Trigonal Ga2Zn2O5 from first principles

Ga2Zn2O5 was derived from Sc2Zn2O5 (P-3m1; itself made from Ge2Sb2Te5 by substitution) by replacing Sc by Ga.

How was it computed?
Structure relaxed by rev-vdW-DF2 in the program VASP. Also run on that structure: G0W0@PBE (ABINIT). Relaxed separately: r2SCAN+rVV10 (VASP).

Computing times, on virtual CPUs of a shared AMD EPYC server
Method | k-points | One run
rev-vdW-DF2 (VASP) | 9×9×2 | not given
r2SCAN+rVV10 (VASP) | 9×9×2 | not given
TASK (VASP) | 9×9×2 | not given
RS-DDH (VASP) | 5×5×1 | not given
HSE06 (VASP) | 5×5×1 | not given
G0W0@PBE (ABINIT) | 4×4×1 | 17 min on 8 CPUs
evGW0@r2SCAN (VASP) | 5×5×1 | not given
RPA@r2SCAN (VASP) | n/a | not given
One run is the wall time to compute the 9-atom cell from scratch, at fixed geometry with those k-points, plus any analysis of its bands, orbitals and charges, which differs between methods. One run of RS-DDH (VASP) leaves out the run for its permittivity. The RPA's time for a cell covers about twenty starts of its program, on the primitive cell and several k-meshes, which count as one run.

The G0W0@PBE gap is rough, as its k-mesh is coarse.

Where are the atoms?
The crystal is trigonal (P-3m1). Its primitive cell in fractional coordinates:
a, b, c = 3.024, 3.024, 11.949 Å; α, β, γ = 90°, 90°, 120°
O 0 0 0
O 0.6667 0.3333 0.7909
O 0.3333 0.6667 0.2091
O 0.3333 0.6667 0.6123
O 0.6667 0.3333 0.3877
Ga 0 0 0.6734
Ga 0 0 0.3266
Zn 0.3333 0.6667 0.8953
Zn 0.6667 0.3333 0.1047

What does the calculation predict?
Band gap (eV): rev-vdW-DF2 gives 1.70, G0W0@PBE gives 3.02, r2SCAN+rVV10 gives 2.40
Formation energy (eV/atom): rev-vdW-DF2 gives −1.685, r2SCAN+rVV10 gives −1.820
Volume per atom (Å³): rev-vdW-DF2 gives 10.52, r2SCAN+rVV10 gives 10.19
Harmonic-mean electron mass (m_e): rev-vdW-DF2 gives 0.240, r2SCAN+rVV10 gives 0.265
Highest TO phonon at Γ (cm⁻¹): rev-vdW-DF2 gives 536

In rev-vdW-DF2 the gap is direct; the valence edge is mainly O p and Zn d; the conduction edge is mainly O s, Zn s and Ga s. The self-consistent evGW0@r2SCAN in the program VASP gives a band gap of 3.82 eV. The hybrid RS-DDH in the program VASP disagrees on the band gap, giving 3.83 eV.

What is known of its stability?
At 0 K, rev-vdW-DF2 finds it unstable against strain. The RPA's numerical error is about 5 meV per atom in a crystal with a clear gap and 15 in one without, or at times three times that, so it doesn't resolve smaller differences. In RPA@r2SCAN (VASP), at the rev-vdW-DF2 geometry and so with some strain energy, this crystal's formation energy from the elements is −1.817 eV/atom.